Relaxed structures: MgGa2SnO6

One point defect at a time was put into MgGa2SnO6: Mg vacancy; Sn-on-Mg antisite; Sn-on-Ga antisite (site 1 of 2). The perfect cell has 40 atoms. Its lattice was held, and the atoms relaxed.

MgGa2SnO6 (R3), relaxed in SOGGA (VASP):
{"group": "R3", "cell": {"a": 5.129, "c": 13.732}, "sites": [["Ga", "3a", 0, 0, 0.2894], ["Ga", "3a", 0, 0, 0.7867], ["Mg", "3a", 0, 0, 0.0004], ["O", "9b", 0.0164, 0.3098, 0.8935], ["O", "9b", 0.0185, 0.7092, 0.3936], ["Sn", "3a", 0, 0, 0.499]]}

A neutral Mg vacancy in MgGa2SnO6 (R3), 40-atom cell, spin-polarized, relaxed in r2SCAN (VASP):
{"group": "R3", "cell": {"a": 10.251, "c": 13.771}, "sites": [["Ga", "3a", 0, 0, 0.1942], ["Ga", "3a", 0, 0, 0.709], ["Ga", "9b", 0.0038, 0.5031, 0.2118], ["Ga", "9b", 0.0067, 0.5054, 0.7113], ["Mg", "9b", 0.0018, 0.5008, 0], ["O", "9b", 0.0068, 0.1524, 0.6061], ["O", "9b", 0.0081, 0.8481, 0.1114], ["O", "9b", 0.0086, 0.3527, 0.1063], ["O", "9b", 0.0104, 0.6888, 0.9413], ["O", "9b", 0.0113, 0.8247, 0.4399], ["O", "9b", 0.0135, 0.2065, 0.9408], ["O", "9b", 0.1773, 0.0219, 0.273], ["O", "9b", 0.1774, 0.1557, 0.775], ["Sn", "3a", 0, 0, 0.4997], ["Sn", "9b", 0.0017, 0.5021, 0.4999]]}

A neutral Mg vacancy in MgGa2SnO6 (R3), 40-atom cell, spin-polarized, relaxed in PBEsol (VASP):
{"group": "R3", "cell": {"a": 10.274, "c": 13.765}, "sites": [["Ga", "3a", 0, 0, 0.1952], ["Ga", "3a", 0, 0, 0.7097], ["Ga", "9b", 0.0033, 0.5027, 0.213], ["Ga", "9b", 0.0069, 0.5052, 0.7115], ["Mg", "9b", 0.0022, 0.5009, 0.9994], ["O", "9b", 0.0071, 0.1524, 0.6062], ["O", "9b", 0.0075, 0.8483, 0.1106], ["O", "9b", 0.009, 0.3534, 0.1061], ["O", "9b", 0.0106, 0.6889, 0.9413], ["O", "9b", 0.0112, 0.8242, 0.4399], ["O", "9b", 0.0134, 0.206, 0.9411], ["O", "9b", 0.1766, 0.0218, 0.2725], ["O", "9b", 0.1776, 0.6888, 0.4414], ["Sn", "3a", 0, 0, 0.4993], ["Sn", "9b", 0.0021, 0.5018, 0.4999]]}

A neutral Mg vacancy in MgGa2SnO6 (R3), 40-atom cell, spin-polarized, relaxed in SOGGA (VASP):
{"group": "R3", "cell": {"a": 10.257, "c": 13.732}, "sites": [["Ga", "3a", 0, 0, 0.1951], ["Ga", "3a", 0, 0, 0.7096], ["Ga", "9b", 0.0034, 0.5027, 0.2129], ["Ga", "9b", 0.0067, 0.5052, 0.7115], ["Mg", "9b", 0.0022, 0.5008, 0.9993], ["O", "9b", 0.0073, 0.1524, 0.6062], ["O", "9b", 0.0075, 0.8485, 0.1105], ["O", "9b", 0.0092, 0.3535, 0.1062], ["O", "9b", 0.0105, 0.6889, 0.9413], ["O", "9b", 0.0112, 0.8241, 0.4399], ["O", "9b", 0.0133, 0.206, 0.9412], ["O", "9b", 0.1766, 0.0222, 0.2727], ["O", "9b", 0.1778, 0.1555, 0.7748], ["Sn", "3a", 0, 0, 0.4992], ["Sn", "9b", 0.0021, 0.5019, 0.4998]]}

A neutral Sn-on-Mg antisite in MgGa2SnO6 (R3), 40-atom cell, relaxed in r2SCAN (VASP):
{"group": "R3", "cell": {"a": 10.251, "c": 13.771}, "sites": [["Ga", "3a", 0, 0, 0.2128], ["Ga", "3a", 0, 0, 0.7113], ["Ga", "9b", 0.0068, 0.5054, 0.2108], ["Ga", "9b", 0.1693, 0.341, 0.0436], ["Mg", "9b", 0.1665, 0.3338, 0.3327], ["O", "9b", 0.0066, 0.1512, 0.6073], ["O", "9b", 0.0098, 0.6535, 0.607], ["O", "9b", 0.0099, 0.3566, 0.1069], ["O", "9b", 0.0101, 0.2155, 0.9418], ["O", "9b", 0.0132, 0.8275, 0.4406], ["O", "9b", 0.0135, 0.8525, 0.1082], ["O", "9b", 0.173, 0.0185, 0.2735], ["O", "9b", 0.1734, 0.6837, 0.4424], ["Sn", "3a", 0, 0, 0.5029], ["Sn", "3a", 0, 0, 0.9794], ["Sn", "9b", 0.1664, 0.3375, 0.834]]}

A neutral Sn-on-Mg antisite in MgGa2SnO6 (R3), 40-atom cell, relaxed in PBEsol (VASP):
{"group": "R3", "cell": {"a": 10.274, "c": 13.765}, "sites": [["Ga", "3a", 0, 0, 0.215], ["Ga", "3a", 0, 0, 0.7115], ["Ga", "9b", 0.0064, 0.5055, 0.2113], ["Ga", "9b", 0.1696, 0.3416, 0.0442], ["Mg", "9b", 0.1669, 0.3343, 0.3322], ["O", "9b", 0.0074, 0.1518, 0.6073], ["O", "9b", 0.0098, 0.6534, 0.607], ["O", "9b", 0.01, 0.3567, 0.1066], ["O", "9b", 0.0102, 0.2119, 0.9412], ["O", "9b", 0.0139, 0.8275, 0.4404], ["O", "9b", 0.0143, 0.8537, 0.1081], ["O", "9b", 0.1742, 0.6849, 0.4421], ["O", "9b", 0.1742, 0.0191, 0.2737], ["Sn", "3a", 0, 0, 0.5025], ["Sn", "3a", 0, 0, 0.9823], ["Sn", "9b", 0.1667, 0.3372, 0.8332]]}

A neutral Sn-on-Mg antisite in MgGa2SnO6 (R3), 40-atom cell, relaxed in SOGGA (VASP):
{"group": "R3", "cell": {"a": 10.257, "c": 13.732}, "sites": [["Ga", "3a", 0, 0, 0.214], ["Ga", "3a", 0, 0, 0.7116], ["Ga", "9b", 0.0064, 0.5056, 0.2114], ["Ga", "9b", 0.1695, 0.3414, 0.0441], ["Mg", "9b", 0.1668, 0.3341, 0.332], ["O", "9b", 0.0076, 0.1519, 0.6075], ["O", "9b", 0.0099, 0.6533, 0.607], ["O", "9b", 0.01, 0.2126, 0.9418], ["O", "9b", 0.0102, 0.3571, 0.1068], ["O", "9b", 0.0137, 0.8272, 0.4404], ["O", "9b", 0.0141, 0.8539, 0.1078], ["O", "9b", 0.1739, 0.0192, 0.2736], ["O", "9b", 0.1743, 0.685, 0.4423], ["Sn", "3a", 0, 0, 0.5025], ["Sn", "3a", 0, 0, 0.9808], ["Sn", "9b", 0.1667, 0.3373, 0.8332]]}

A neutral Sn-on-Ga antisite (site 1 of 2) in MgGa2SnO6 (R3), 40-atom cell, relaxed in r2SCAN (VASP):
{"group": "R3", "cell": {"a": 10.251, "c": 13.771}, "sites": [["Ga", "3a", 0, 0, 0.7076], ["Ga", "9b", 0.0006, 0.4999, 0.7108], ["Ga", "9b", 0.0019, 0.5012, 0.2136], ["Mg", "3a", 0, 0, 0.9957], ["Mg", "9b", 0.1678, 0.8308, 0.3355], ["O", "9b", 0.0037, 0.8489, 0.1055], ["O", "9b", 0.0076, 0.653, 0.6057], ["O", "9b", 0.0087, 0.1539, 0.6064], ["O", "9b", 0.0094, 0.354, 0.1077], ["O", "9b", 0.0101, 0.1851, 0.9403], ["O", "9b", 0.0115, 0.8245, 0.4393], ["O", "9b", 0.1664, 0.4801, 0.9414], ["O", "9b", 0.1777, 0.1539, 0.7731], ["Sn", "3a", 0, 0, 0.2119], ["Sn", "3a", 0, 0, 0.4998], ["Sn", "9b", 0.0092, 0.504, 0.4999]]}

A neutral Sn-on-Ga antisite (site 1 of 2) in MgGa2SnO6 (R3), 40-atom cell, relaxed in PBEsol (VASP):
{"group": "R3", "cell": {"a": 10.274, "c": 13.765}, "sites": [["Ga", "3a", 0, 0, 0.7081], ["Ga", "9b", 0.0007, 0.4998, 0.7113], ["Ga", "9b", 0.0023, 0.5015, 0.2142], ["Mg", "3a", 0, 0, 0.995], ["Mg", "9b", 0.1677, 0.8305, 0.335], ["O", "9b", 0.0037, 0.8493, 0.1052], ["O", "9b", 0.0079, 0.653, 0.6058], ["O", "9b", 0.0088, 0.1537, 0.6063], ["O", "9b", 0.0096, 0.3546, 0.1076], ["O", "9b", 0.01, 0.1857, 0.9404], ["O", "9b", 0.0117, 0.8241, 0.4392], ["O", "9b", 0.1664, 0.4798, 0.9415], ["O", "9b", 0.178, 0.1537, 0.7731], ["Sn", "3a", 0, 0, 0.2123], ["Sn", "3a", 0, 0, 0.4993], ["Sn", "9b", 0.0092, 0.5039, 0.4997]]}

A neutral Sn-on-Ga antisite (site 1 of 2) in MgGa2SnO6 (R3), 40-atom cell, relaxed in SOGGA (VASP):
{"group": "R3", "cell": {"a": 10.257, "c": 13.732}, "sites": [["Ga", "3a", 0, 0, 0.7081], ["Ga", "9b", 0.0007, 0.4999, 0.7111], ["Ga", "9b", 0.0023, 0.5016, 0.2142], ["Mg", "3a", 0, 0, 0.9949], ["Mg", "9b", 0.1677, 0.8305, 0.3348], ["O", "9b", 0.0037, 0.8494, 0.1052], ["O", "9b", 0.008, 0.6529, 0.6058], ["O", "9b", 0.0091, 0.1538, 0.6065], ["O", "9b", 0.0099, 0.1859, 0.9406], ["O", "9b", 0.01, 0.3549, 0.1076], ["O", "9b", 0.0116, 0.8237, 0.4393], ["O", "9b", 0.1664, 0.4797, 0.9415], ["O", "9b", 0.1779, 0.1533, 0.7734], ["Sn", "3a", 0, 0, 0.2124], ["Sn", "3a", 0, 0, 0.4991], ["Sn", "9b", 0.0092, 0.5038, 0.4994]]}
